Relaxed structures: SbOBr3

One point defect at a time was put into SbOBr3: Br vacancy (site 2 of 3); Br vacancy (site 3 of 3); Sb interstitial. The perfect cell has 30 atoms. Its lattice was held, and the atoms relaxed.

SbOBr3 (C2/m), relaxed in rVV10 (our DFT code):
{"group": "C2/m", "cell": {"a": 15.748, "b": 3.932, "c": 9.492, "beta": 119.05}, "sites": [["Br", "4i", 0.036, 0, 0.2338], ["Br", "4i", 0.1076, 0.5, 0.6329], ["Br", "4i", 0.1747, 0.5, 0.0665], ["O", "4i", 0.2353, 0.5, 0.4203], ["Sb", "4i", 0.2177, 0, 0.3267]]}

SbOBr3 (C2/m), relaxed in r2SCAN+D3(BJ)-ATM (our DFT code):
{"group": "C2/m", "cell": {"a": 15.749, "b": 3.827, "c": 9.518, "beta": 117.56}, "sites": [["Br", "4i", 0.0436, 0, 0.2546], ["Br", "4i", 0.1179, 0.5, 0.6452], ["Br", "4i", 0.1711, 0.5, 0.0805], ["O", "4i", 0.2352, 0.5, 0.4227], ["Sb", "4i", 0.2175, 0, 0.3307]]}

SbOBr3 (C2/m), relaxed in LDA (SIESTA):
{"group": "C2/m", "cell": {"a": 15.302, "b": 3.874, "c": 9.115, "beta": 118.67}, "sites": [["Br", "4i", 0.0319, 0, 0.2338], ["Br", "4i", 0.1049, 0.5, 0.6366], ["Br", "4i", 0.1731, 0.5, 0.0589], ["O", "4i", 0.235, 0.5, 0.4184], ["Sb", "4i", 0.2159, 0, 0.3194]]}

A neutral Br vacancy (site 2 of 3) in SbOBr3 (C2/m), 30-atom cell, relaxed in rVV10 (our DFT code):
29
Lattice="4.4855 0 -8.3651 -7.8734 5.8977 0.1167 7.8734 5.8977 -0.1167" pbc="T T T"
Br 6.934 6.242 -7.943
Br -0.94 7.519 -7.826
Br -0.993 3.932 -7.688
Br 4.086 3.932 -6.5
Br 3.936 7.891 -6.345
Br -3.937 5.87 -6.228
Sb 6.54 3.932 -5.738
Sb 6.416 7.881 -5.687
Sb -1.457 5.88 -5.571
Br 1.13 1.955 -5.274
Br 1.13 5.908 -5.274
O 6.318 5.95 -4.909
O -1.578 3.932 -4.767
O -1.556 7.811 -4.793
O 6.132 3.932 -3.596
O 6.022 7.892 -3.551
O -1.851 5.87 -3.434
Br 3.349 2.005 -3.101
Br 3.349 5.858 -3.101
Br 3.317 9.83 -3.01
Sb 5.915 5.897 -2.852
Sb -1.959 7.865 -2.735
Sb -1.983 3.932 -2.636
Br 0.516 3.932 -1.992
Br 8.339 5.905 -2.043
Br 0.465 7.856 -1.926
Br 5.388 3.932 -0.601
Br -2.382 2.029 -0.484
Br -2.382 5.834 -0.484

A neutral Br vacancy (site 2 of 3) in SbOBr3 (C2/m), 30-atom cell, relaxed in r2SCAN+D3(BJ)-ATM (our DFT code):
29
Lattice="4.3821 0 -8.4495 -7.8744 5.7399 0.02 7.8744 5.7399 -0.02" pbc="T T T"
Br 6.77 5.887 -7.81
Br -1.104 7.506 -7.79
Br -1.118 3.827 -7.749
Br 3.794 3.827 -6.34
Br -3.924 5.719 -6.27
Br 3.95 7.674 -6.29
Sb 6.177 3.827 -5.692
Sb -1.511 5.735 -5.658
Sb 6.363 7.658 -5.678
Br 0.977 1.879 -5.416
Br 0.977 5.774 -5.416
O -1.617 3.827 -4.871
O 6.216 5.761 -4.885
O -1.659 7.632 -4.865
O 5.983 3.827 -3.591
O -1.849 5.727 -3.555
O 6.025 7.666 -3.575
Br 3.404 1.913 -2.995
Br 3.404 5.74 -2.995
Br 3.422 9.566 -2.959
Sb -1.961 3.827 -2.792
Sb 5.893 5.754 -2.803
Sb -1.982 7.639 -2.783
Br 8.32 5.697 -2.24
Br 0.445 7.696 -2.22
Br 0.44 3.827 -2.128
Br 5.546 3.827 -0.683
Br -2.301 5.783 -0.666
Br 5.574 7.61 -0.686

A neutral Br vacancy (site 2 of 3) in SbOBr3 (C2/m), 30-atom cell, relaxed in LDA (SIESTA):
29
Lattice="4.3067 0 -8.0334 -7.6506 5.8105 0.0632 7.6506 5.8105 -0.0632" pbc="T T T"
Br 6.699 6.14 -7.68
Br -0.952 7.418 -7.617
Br -1.015 3.874 -7.477
Br 3.896 3.874 -6.254
Br 3.717 7.762 -6.084
Br -3.933 5.796 -6.021
Sb 6.359 3.874 -5.565
Sb 6.193 7.766 -5.494
Sb -1.458 5.792 -5.431
Br 1.112 1.948 -5.119
Br 1.112 5.799 -5.119
O 6.121 5.854 -4.717
O -1.53 7.704 -4.653
O -1.57 3.874 -4.612
O 6.004 3.874 -3.414
O 5.816 7.77 -3.373
O -1.835 5.788 -3.31
Br 3.184 2 -2.962
Br 3.184 5.747 -2.962
Br 3.148 9.684 -2.823
Sb 5.729 5.804 -2.653
Sb -1.922 7.754 -2.59
Sb -1.952 3.874 -2.49
Br 0.548 3.874 -1.928
Br 8.142 5.86 -1.866
Br 0.491 7.698 -1.803
Br 5.222 3.874 -0.503
Br -2.321 2 -0.422
Br -2.321 5.748 -0.422

A neutral Br vacancy (site 3 of 3) in SbOBr3 (C2/m), 30-atom cell, relaxed in rVV10 (our DFT code):
29
Lattice="4.4855 0 -8.3651 -7.8734 5.8977 0.1167 7.8734 5.8977 -0.1167" pbc="T T T"
Br 6.964 2.466 -7.864
Br 6.964 9.329 -7.864
Br -3.803 5.898 -6.39
Br 3.968 4.022 -6.349
O 6.744 5.898 -6.256
Br 3.968 7.774 -6.349
Sb 6.428 3.997 -5.68
Sb 6.428 7.798 -5.68
Sb -1.407 5.898 -5.447
Br 1.186 1.96 -5.215
Br 1.179 5.898 -5.183
Br 1.186 9.835 -5.215
O -1.572 3.84 -4.706
O -1.572 7.955 -4.706
O 6.058 4.308 -3.674
O 6.058 7.487 -3.674
O -1.869 5.898 -3.434
Br 3.277 2.069 -3.222
Br 3.277 9.727 -3.222
Br 3.272 5.898 -2.795
Sb -2.025 3.945 -2.651
Sb -2.025 7.85 -2.651
Sb 5.883 5.898 -2.413
Br 8.419 5.898 -1.986
Br 0.405 3.885 -1.856
Br 0.405 7.91 -1.856
Br 5.468 4.037 -0.506
Br -2.64 5.898 -0.511
Br 5.468 7.759 -0.506

A neutral Br vacancy (site 3 of 3) in SbOBr3 (C2/m), 30-atom cell, relaxed in LDA (SIESTA):
29
Lattice="4.3067 0 -8.0334 -7.6506 5.8105 0.0632 7.6506 5.8105 -0.0632" pbc="T T T"
Br 6.729 2.172 -7.564
Br 6.729 9.449 -7.564
Br 3.785 3.985 -6.151
Br 3.785 7.636 -6.151
Br -3.837 5.81 -6.108
O 6.644 5.81 -6.01
Sb 6.224 3.914 -5.493
Sb 6.224 7.707 -5.493
Sb -1.399 5.81 -5.35
Br 1.17 1.942 -5.049
Br 1.15 5.81 -4.959
Br 1.17 9.679 -5.049
O -1.564 3.792 -4.574
O -1.564 7.829 -4.574
O 5.85 4.191 -3.474
O 5.85 7.43 -3.474
O -1.845 5.81 -3.316
Br 3.118 2.068 -3.052
Br 3.118 9.553 -3.052
Br 3.104 5.81 -2.657
Sb -1.984 3.861 -2.529
Sb -1.984 7.76 -2.529
Sb 5.681 5.81 -2.243
Br 0.449 3.815 -1.809
Br 8.198 5.81 -1.85
Br 0.449 7.806 -1.809
Br -2.577 5.81 -0.456
Br 5.267 3.941 -0.385
Br 5.267 7.68 -0.385

A neutral Sb interstitial in SbOBr3 (C2/m), 30-atom cell, relaxed in rVV10 (our DFT code):
31
Lattice="4.4855 0 -8.3651 -7.8734 5.8977 0.1167 7.8734 5.8977 -0.1167" pbc="T T T"
Br 6.739 1.966 -8.114
Br 6.967 6.064 -7.93
Br 6.967 9.664 -7.93
Sb 1.435 7.864 -7.078
Br 3.845 3.968 -6.471
Br -4.028 5.862 -6.354
Br 4.084 7.864 -6.308
Sb 6.67 7.864 -5.76
Sb 6.297 4.033 -5.739
Sb -1.576 5.797 -5.622
Br 1.302 1.966 -5.224
Br 1.152 5.854 -5.011
Br 1.152 9.873 -5.011
O 6.34 5.953 -4.919
O -1.569 7.864 -4.909
O -1.533 3.877 -4.802
O 6.005 3.96 -3.598
O 6.277 7.864 -3.577
O -1.868 5.87 -3.481
Br 3.38 1.966 -3.097
Br 3.395 5.938 -3.116
Br 3.395 9.789 -3.116
Sb -1.94 7.864 -2.91
Sb 5.988 5.981 -2.827
Sb -1.886 3.849 -2.711
Br 8.43 5.746 -2.025
Br 0.557 4.084 -1.908
Br 0.32 7.864 -1.742
Br -2.305 1.966 -0.474
Br 5.286 3.999 -0.518
Br -2.587 5.83 -0.401

A neutral Sb interstitial in SbOBr3 (C2/m), 30-atom cell, relaxed in r2SCAN+D3(BJ)-ATM (our DFT code):
31
Lattice="4.3821 0 -8.4495 -7.8744 5.7399 0.02 7.8744 5.7399 -0.02" pbc="T T T"
Br 6.757 1.913 -8.094
Br 6.819 5.928 -7.846
Br 6.819 9.378 -7.846
Sb 1.377 7.653 -7.202
Br 3.748 3.838 -6.377
Br -4.126 5.729 -6.356
Br 4.034 7.653 -6.27
Sb 6.183 3.915 -5.72
Sb -1.691 5.652 -5.7
Sb 6.537 7.653 -5.743
Br 1.106 1.913 -5.349
Br 1.077 5.753 -5.267
Br 1.077 9.553 -5.267
O -1.616 3.768 -4.872
O 6.258 5.799 -4.892
O -1.685 7.653 -4.945
O 5.973 3.867 -3.576
O -1.902 5.699 -3.556
O 6.15 7.653 -3.56
Br 3.406 1.913 -3.008
Br 3.437 5.772 -2.988
Sb -1.985 7.653 -2.972
Br 3.437 9.534 -2.988
Sb -1.942 3.762 -2.807
Sb 5.933 5.805 -2.827
Br 0.46 3.933 -2.102
Br 8.334 5.633 -2.122
Br 0.295 7.653 -1.982
Br -2.256 1.913 -0.643
Br 5.458 3.922 -0.547
Br -2.417 5.644 -0.527

A neutral Sb interstitial in SbOBr3 (C2/m), 30-atom cell, relaxed in LDA (SIESTA):
31
Lattice="4.3067 0 -8.0334 -7.6506 5.8105 0.0632 7.6506 5.8105 -0.0632" pbc="T T T"
Br 6.44 1.937 -7.784
Br 6.783 5.947 -7.646
Br 6.783 9.547 -7.646
Sb 1.32 7.747 -6.667
Br 3.613 3.957 -6.265
Br -4.037 5.727 -6.201
Br 3.93 7.747 -6.152
Sb 6.039 3.968 -5.545
Sb -1.611 5.716 -5.482
Sb 6.489 7.747 -5.54
Br 1.316 1.937 -5.029
Br 1.06 5.72 -4.814
O -1.528 7.747 -4.751
Br 1.06 9.775 -4.814
O 6.108 5.87 -4.71
O -1.543 3.815 -4.647
O 5.783 3.907 -3.421
O -1.868 5.777 -3.357
O 6.192 7.747 -3.36
Br 3.211 1.937 -2.979
Br 3.246 5.896 -2.962
Br 3.246 9.599 -2.962
Sb -1.895 7.747 -2.723
Sb -1.847 3.798 -2.552
Sb 5.804 5.886 -2.615
Br 8.249 5.608 -1.887
Br 0.598 4.076 -1.824
Br 0.422 7.747 -1.712
Br 5.11 3.905 -0.501
Br -2.232 1.937 -0.399
Br -2.541 5.779 -0.438
